Relaxed structures: V3Ir

One point defect at a time was put into V3Ir: V vacancy; V-on-Ir antisite. The perfect cell has 32 atoms. Its lattice was held, and the atoms relaxed.

A neutral V vacancy in V3Ir (Pm-3n), 32-atom cell, relaxed in r2SCAN (VASP):
{"group": "I-4m2", "cell": {"a": 9.523, "c": 9.523}, "sites": [["Ir", "8i", 0, 0.2484, 0.6271], ["Ir", "8i", 0, 0.25, 0.1249], ["V", "2b", 0, 0, 0.5], ["V", "2c", 0, 0.5, 0.25], ["V", "2d", 0, 0.5, 0.75], ["V", "4e", 0, 0, 0.2382], ["V", "4f", 0, 0.5, 0.5023], ["V", "16j", 0.1249, 0.2482, 0.3761], ["V", "16j", 0.1258, 0.2494, 0.8774]]}

A neutral V vacancy in V3Ir (Pm-3n), 32-atom cell, relaxed in PBEsol (VASP):
{"group": "I-4m2", "cell": {"a": 9.46, "c": 9.46}, "sites": [["Ir", "8i", 0, 0.2484, 0.6272], ["Ir", "8i", 0, 0.2502, 0.1245], ["V", "2b", 0, 0, 0.5], ["V", "2c", 0, 0.5, 0.25], ["V", "2d", 0, 0.5, 0.75], ["V", "4e", 0, 0, 0.2381], ["V", "4f", 0, 0.5, 0.5024], ["V", "16j", 0.1248, 0.2482, 0.376], ["V", "16j", 0.1258, 0.2494, 0.8773]]}

A neutral V-on-Ir antisite in V3Ir (Pm-3n), 32-atom cell, relaxed in r2SCAN (VASP):
{"group": "Im-3", "cell": {"a": 9.523}, "sites": [["Ir", "6b", 0, 0, 0.5], ["Ir", "8c", 0.25, 0.25, 0.25], ["V", "2a", 0, 0, 0], ["V", "24g", 0, 0.2477, 0.1258], ["V", "24g", 0, 0.25, 0.3763]]}

A neutral V-on-Ir antisite in V3Ir (Pm-3n), 32-atom cell, relaxed in PBEsol (VASP):
{"group": "Im-3", "cell": {"a": 9.46}, "sites": [["Ir", "6b", 0, 0, 0.5], ["Ir", "8c", 0.25, 0.25, 0.25], ["V", "2a", 0, 0, 0], ["V", "24g", 0, 0.2479, 0.1254], ["V", "24g", 0, 0.2501, 0.3761]]}
